Triclinic In6PAs2Sb3 from first principles

This crystal was derived from Ga6PAs2Sb3 (Cm; itself made from GaAs by substitution) by replacing Ga by In.

The geometry is from r2SCAN (our DFT code, 500 eV cutoff). Values from PBEsol (our DFT code) and the machine-learned potential PET-MAD-S 1.6 follow a separate relaxation.

Computing times, on virtual CPUs of a shared Intel Xeon server
Method | k-points | One run
r2SCAN (our DFT code) | 6×4×2 | 2.4 min on 4 CPUs
r2SCAN (VASP) | 6×4×2 | not given
PBEsol (our DFT code) | 6×4×2 | 2.9 min on 2 CPUs
r2SCAN+rVV10 (our DFT code) | 6×4×2 | 1.8 min on 2 CPUs
rMS-RPBEl (VASP) | 6×4×2 | not given
PET-MAD-S 1.6 | n/a | under 1 s on 1 CPU
One run is the wall time to compute the 12-atom cell from scratch, at fixed geometry with those k-points, plus any analysis of its bands, orbitals and charges, which differs between methods.

To within 0.02 Å, the relaxed crystal has the higher symmetry Cm. In a test of crystals so near a higher symmetry, about one in twenty had stopped over 1 meV per atom short of its minimum. The formation energy's elemental references include orthorhombic P.

The crystal is triclinic (P1). Its primitive cell in fractional coordinates:
a, b, c = 4.451, 7.724, 11.798 Å; α, β, γ = 109.15°, 100.9°, 89.97°
P 0.5449 0.2099 0.09
In 0.0054 0.0239 0.0105
In 0.3288 0.6598 0.6575
In 0.6645 0.3336 0.3289
In 0.5043 0.4826 0.0082
In 0.8247 0.1613 0.6492
In 0.1723 0.8366 0.3446
As 0.7045 0.0419 0.4094
As 0.2065 0.5365 0.4132
Sb 0.3751 0.3715 0.7503
Sb 0.0442 0.7115 0.0884
Sb 0.8748 0.8809 0.7499

At 0 K, PET-MAD-S 1.6 finds no imaginary vibration in a supercell of 24 atoms.

Formation energy (eV/atom): r2SCAN gives −0.279, PBEsol gives −0.104, PET-MAD-S 1.6 gives −0.275
Volume per atom (Å³): r2SCAN gives 31.29, PBEsol gives 30.81, PET-MAD-S 1.6 gives 31.05
Bulk modulus (GPa): PET-MAD-S 1.6 gives 50

It has no band gap in r2SCAN. The hybrid B3LYP in our DFT code has no result, as its electronic state failed the program's own checks.